CoIrPt2CuAl5 (Pm)

CoIrPt2CuAl5 was built from Ir2Ni2CuAl5 (Pm; itself made from NiAl by substitution) by replacing 50% of the Ir by Co in an ordered pattern, then replacing Ni by Pt.

How was it computed?
PBEsol: plane-wave DFT (VASP), gave the structure
SevenNet-0: machine-learned potential, relaxed for itself

Computing times, on virtual CPUs of a shared server
Method | k-points | One run
PBEsol (VASP) | 5×11×5 | 3.4 min on 4 CPUs
revTPSS (VASP) | 5×11×5 | 32 min on 8 CPUs
SevenNet-0 | n/a | under 1 s on 1 CPU
One run is the wall time to compute the 10-atom cell from scratch, at fixed geometry with those k-points, plus any analysis of its bands, orbitals and charges, which differs between methods.

The density of states is a broadened average over interpolated bands, and can be 20% or more from the value at the Fermi level itself. The spins were started parallel, and another order may lie lower.

What does the calculation predict?
Property | PBEsol | SevenNet-0
Formation energy (eV/atom) | −0.738 | −0.779
Spin moment per atom (μB) | 0.04 | n/a
Volume per atom (Å³) | 13.23 | 13.69
Bulk modulus (GPa) | n/a | 152
Density of states at E_F (states/eV per atom) | 0.33 | n/a

It has no band gap in PBEsol.

What is known of its stability?
At 0 K, SevenNet-0 finds it unstable, with imaginary vibration in a supercell of 20 atoms (down to 41i cm⁻¹).

Where are the atoms?
The crystal is monoclinic (Pm). Its primitive cell in POSCAR format:
CoIrPt2CuAl5
1.0
6.6589 0 -0.0569
0 -2.9637 0
-0.0053 0 -6.706
Al Pt Cu Co Ir
5 2 1 1 1
Direct
0.9005 0.5 0.2927
0.115 0.5 0.7099
0.2915 0.5 0.0811
0.5021 0.5 0.5218
0.6902 0.5 0.895
0.2027 0 0.4009
0.5925 0 0.2031
0.9904 0 0.9904
0.4063 0 0.8039
0.8088 0 0.6012